Computed properties of Y6RuSb2 (P-62m)

The starting structure is a calculated one from the Open Quantum Materials Database.

Our DFT code relaxed the cell in r2SCAN, with our DFT code's soft PAW datasets, plane waves to 500 eV, Gaussian smearing of 0.1 eV. That geometry also served for the hybrid HSE06 (our DFT code). A copy was also relaxed with PBEsol (our DFT code).

Computing times, on virtual CPUs of a shared AMD EPYC server
Method | k-points | One run
r2SCAN (our DFT code) | 5×5×8 | 66 s on 1 CPU
r2SCAN (VASP) | 5×5×8 | not given
PBEsol (our DFT code) | 5×5×8 | 39 s on 1 CPU
r2SCAN+SOC (our DFT code) | 5×5×8 | 69 s on 2 CPUs
HSE06 (our DFT code) | 5×5×8 | 58 s on 8 CPUs
HSE12s (our DFT code) | 5×5×8 | 68 s on 8 CPUs
One run is the wall time to compute the 9-atom cell from scratch, at fixed geometry with those k-points, plus any analysis of its bands, orbitals and charges, which differs between methods.

HSE06 tends to make a metal's bands too wide and its moments too large, so a GGA is often nearer to measurement. The density of states is a broadened average over interpolated bands, and can be 20% or more from the value at the Fermi level itself.

The crystal is hexagonal (P-62m). Its primitive cell in JSON:
{"lattice_angstrom": [[8.2216, 0.0, 0.0], [-4.1108, 7.1201, 0.0], [0.0, 0.0, 4.2044]], "species": ["Y", "Y", "Y", "Y", "Y", "Y", "Ru", "Sb", "Sb"], "fractional": [[0.0, 0.6013, 0.0], [0.6013, 0.0, 0.0], [0.3987, 0.3987, 0.0], [0.0, 0.2366, 0.5], [0.2366, 0.0, 0.5], [0.7634, 0.7634, 0.5], [0.0, 0.0, 0.0], [0.6667, 0.3333, 0.5], [0.3333, 0.6667, 0.5]]}

Property | Method and value
Formation energy (eV/atom) | r2SCAN gives −0.792, PBEsol gives −0.712
Volume per atom (Å³) | r2SCAN gives 27.35, PBEsol gives 26.16
Bulk modulus (GPa) | PBEsol gives 68
Density of states at E_F (states/eV per atom) | r2SCAN gives 0.99, HSE06 gives 0.80, PBEsol gives 1.07
Shear modulus (GPa) | PBEsol gives 37
Debye temperature from elasticity (K) | PBEsol gives 273

It has no band gap in r2SCAN, and the states at the Fermi level are mainly Y d. It has none in HSE06 or HSE12s either.

At 0 K, PBEsol finds no imaginary vibration at the zone centre.